Relaxed structures: Zn2SiO4

In Zn2SiO4, one Zn atom in 8 was replaced by Ga, Ag or Sb. All runs used one cell of 28 atoms, in which the atoms and the lattice relaxed.

Ga substituting for Zn in Zn2SiO4 (I-42d), 1 in 8, relaxed in PBE (VASP):
28
Lattice="0.0355 0 -6.528 0 7.1562 0 7.163 0 -0.0378" pbc="T T T"
Si 3.61 3.566 -6.528
O 2.246 0.141 -5.831
Zn 6.092 5.373 -5.768
O 4.983 7.033 -5.849
Zn 1.147 1.797 -5.73
O 2.254 3.454 -5.592
O 4.99 3.655 -5.556
Si 3.619 7.149 -4.922
O 7 1.384 -4.239
O 0.145 5.807 -4.209
Ga 5.394 2.449 -4.108
Zn 1.813 4.71 -4.089
O 3.789 1.384 -3.977
O 3.481 5.807 -3.97
Si 7.17 7.149 -3.295
O 5.799 3.655 -2.661
O 1.372 3.454 -2.587
Zn 2.479 1.797 -2.449
Zn 4.697 5.373 -2.448
O 5.806 7.033 -2.367
O 1.38 0.141 -2.348
Si 0.016 3.566 -1.651
O 3.721 2.218 -0.944
O 3.493 4.946 -0.908
Zn 5.377 1.097 -0.844
Zn 1.795 6.041 -0.825
O 7.032 2.218 -0.745
O 0.097 4.946 -0.743

Ag substituting for Zn in Zn2SiO4 (I-42d), 1 in 8, spin-polarized, relaxed in PBE (VASP):
28
Lattice="-0.0867 0 -6.5112 0 7.2817 0 7.1607 0 0.0949" pbc="T T T"
O 2.14 0.095 -5.839
O 4.867 7.15 -5.772
Zn 1.073 1.79 -5.698
O 2.113 3.493 -5.578
O 4.785 3.925 -5.593
Zn 5.978 5.511 -5.581
Si 3.477 7.235 -4.872
O 0.094 5.872 -4.161
O -0.046 1.309 -4.142
Ag 5.316 2.548 -3.998
Zn 1.736 4.721 -4.046
O 3.518 1.309 -3.949
O 3.378 5.872 -3.931
Si -0.005 7.235 -3.22
O 1.359 3.493 -2.513
Zn 2.399 1.79 -2.394
O 5.847 3.925 -2.403
Zn 4.655 5.511 -2.415
O 1.332 0.095 -2.252
O 5.766 7.15 -2.225
Si 0.016 3.666 -1.56
O 3.388 5.007 -0.975
O 3.706 2.278 -0.92
Zn 1.779 6.133 -0.79
Zn 5.36 1.161 -0.743
O 7.013 2.278 -0.565
O 0.171 5.007 -0.605
Si 3.543 3.666 -0.021

Sb substituting for Zn in Zn2SiO4 (I-42d), 1 in 8, spin-polarized, relaxed in PBE (VASP):
28
Lattice="-0.0844 0 -6.4528 0 7.3637 0 7.2834 0 0.0893" pbc="T T T"
O 2.185 0.082 -5.844
Zn 1.154 1.812 -5.717
O 4.932 7.256 -5.669
O 2.162 3.544 -5.54
O 4.826 4.023 -5.477
Zn 6.07 5.594 -5.527
Si 3.481 7.288 -4.842
O 0.086 1.301 -4.101
O 0.139 5.95 -4.142
Sb 5.41 2.359 -3.966
Zn 1.768 4.768 -4.011
O 3.451 1.301 -3.92
O 3.397 5.95 -3.88
Si 0.056 7.288 -3.179
O 1.374 3.544 -2.481
O 5.994 4.023 -2.456
Zn 4.749 5.594 -2.406
Zn 2.382 1.812 -2.304
O 5.887 7.256 -2.263
O 1.351 0.082 -2.178
Si 0.01 3.739 -1.555
O 3.464 5.072 -0.98
O 3.773 2.334 -0.894
Zn 1.81 6.133 -0.784
Zn 5.452 1.208 -0.74
O 7.131 2.334 -0.585
O 0.157 5.072 -0.589
Si 3.61 3.739 -0.014
